Triclinic Ga2Sb2TeS3Se2 from first principles

Ga2Sb2TeS3Se2 was built from GaAlS2Se (Cm; itself made from Ga2S3 by substitution) by replacing 25% of the S by Te in an ordered pattern, then replacing Al by Sb.

HSE06: hybrid DFT (our DFT code), gave the structure
G0W0@r2SCAN: many-body GW (VASP), at the HSE06 geometry

Computing times, on virtual CPUs of a shared AMD EPYC server
Method | k-points | One run
HSE06 (our DFT code) | 3×3×3 | 1.8 min on 2 CPUs
r2SCAN (our DFT code) | 5×5×4 | 3.3 min on 1 CPU
revTPSS (VASP) | 5×5×4 | not given
MGGAC (VASP) | 5×5×4 | not given
HISS (our DFT code) | 3×3×3 | 79 s on 2 CPUs
G0W0@r2SCAN (VASP) | 3×3×3 | not given
evGW@r2SCAN (VASP) | 2×2×2 | not given
One run is the wall time to compute the 10-atom cell from scratch, at fixed geometry with those k-points, plus any analysis of its bands, orbitals and charges, which differs between methods. Semilocal runs correct the energies, forces and stresses of HSE06 (our DFT code) and HISS (our DFT code) for a coarse k-mesh, and a single run's time leaves them out.

An atom moved by 0.8 Å as the cell relaxed, so its bonds may not be those that it was built with. The cell's proportions changed by 49% as it relaxed. The G0W0@r2SCAN k-mesh misses a band edge, which was reached by a step of 0.20 eV along the r2SCAN bands. Spin-orbit coupling is left out of the properties listed below, though the crystal holds Sb and Te. The formation energy's elemental references include the S8 molecule. The HSE06 k-mesh is coarse, which can put its gap about 0.05 eV off.

{"space_group": "P1 (No. 1)", "abc_angstrom": [6.52, 7.188, 7.732], "angles": [105.55, 107.47, 108.55], "sites": [["Sb", "1a", 0.3773, 0.1908, 0.6345], ["Sb", "1a", 0.3686, 0.1862, 0.1204], ["Te", "1a", 0.2783, 0.8628, 0.2735], ["S", "1a", 0.3264, 0.9233, 0.7985], ["S", "1a", 0.9845, 0.1885, 0.0244], ["S", "1a", 0.99, 0.1865, 0.537], ["Ga", "1a", 0.6999, 0.8471, 0.3773], ["Ga", "1a", 0.6796, 0.8544, 0.8691], ["Se", "1a", 0.6396, 0.6309, 0.0511], ["Se", "1a", 0.6559, 0.6295, 0.5642]]}

Property | Method and value
Band gap (eV) | HSE06 gives 1.93, G0W0@r2SCAN gives 2.16
Formation energy (eV/atom) | HSE06 gives −0.395
Volume per atom (Å³) | HSE06 gives 30.01

In HSE06 the gap is indirect. evGW@r2SCAN tends to overestimate gaps. The self-consistent evGW@r2SCAN in the program VASP gives a band gap of 2.46 eV. PBEsol in our DFT code disagrees on the band gap, giving 0.97 eV. Local-orbital WC in the program GPAW disagrees on the band gap, giving 1.13 eV.

At 0 K, HSE06 finds no imaginary vibration at the zone centre.